Computed properties of Tl2Ga2AlN5 (R3m)

This crystal was derived from In2Ga2AlP5 (R3m; itself made from GaP by substitution) by replacing P by Sb, then replacing In by Tl, then replacing Sb by N.

Method
Structure relaxed by r2SCAN in our DFT code. Relaxed separately: the hybrid HSE06 (our DFT code) and PBEsol (our DFT code).

Computing times, on virtual CPUs of a shared AMD EPYC server
Method | k-points | One run
r2SCAN (our DFT code) | 8×8×8 | 85 s on 1 CPU
PBEsol (our DFT code) | 8×8×8 | 54 s on 1 CPU
mTASK (VASP) | 8×8×8 | not given
r2SCAN+SOC (our DFT code) | 8×8×8 | 65 s on 2 CPUs
HSE06 (our DFT code) | 8×8×8 | 52 s on 8 CPUs
HSEsol (our DFT code) | 8×8×8 | 48 s on 8 CPUs
One run is the wall time to compute the 10-atom cell from scratch, at fixed geometry with those k-points, plus any analysis of its bands, orbitals and charges, which differs between methods.

Spin-orbit coupling is left out of the properties listed below, though the crystal holds Tl.

Structure
The crystal is trigonal (R3m). Its primitive cell in fractional coordinates:
a, b, c = 3.328, 3.328, 14.117 Å; α, β, γ = 96.77°, 96.77°, 60°
Al 0.6034 0.6034 0.8103
N 0.0418 0.0418 0.1255
N 0.4532 0.4532 0.3594
N 0.8459 0.8459 0.5377
N 0.2576 0.2576 0.7728
N 0.6481 0.6481 0.9444
Ga 0.9965 0.9965 0.9895
Ga 0.8004 0.8004 0.4013
Tl 0.3995 0.3995 0.1984
Tl 0.2036 0.2036 0.6107

Al has 4 N at 1.88 to 1.99 Å; Tl has 4 N at 2.18 to 2.27 Å; Ga has 4 N at 1.90 to 2.02 Å.

Stability
At 0 K, r2SCAN finds no imaginary vibration at the zone centre.

Properties
Property | r2SCAN | HSE06 | PBEsol
Band gap (eV) | 0.00 | 0.36 | 0.00
Formation energy (eV/atom) | −0.086 | 0.036 | −0.055
Volume per atom (Å³) | 13.41 | 13.31 | 13.37
Bulk modulus (GPa) | n/a | n/a | 147
Harmonic-mean electron mass (m_e) | n/a | 0.073 | n/a
Harmonic-mean hole mass (m_e) | n/a | 0.24 | n/a

It has no band gap in r2SCAN.